Relaxed structures: AuFeSe2

In AuFeSe2, every Fe atom was replaced by Co or Ga. Each began in the structure of AuFeSe2, and the atoms and the lattice relaxed within its symmetry.

AuFeSe2 (R3m), spin-polarized, relaxed in PBE (VASP):
{"group": "R3m", "cell": {"a": 4.102, "c": 19.766}, "sites": [["Au", "3a", 0, 0, 0.9986], ["Fe", "3a", 0, 0, 0.5007], ["Se", "3a", 0, 0, 0.3828], ["Se", "3a", 0, 0, 0.8679]]}
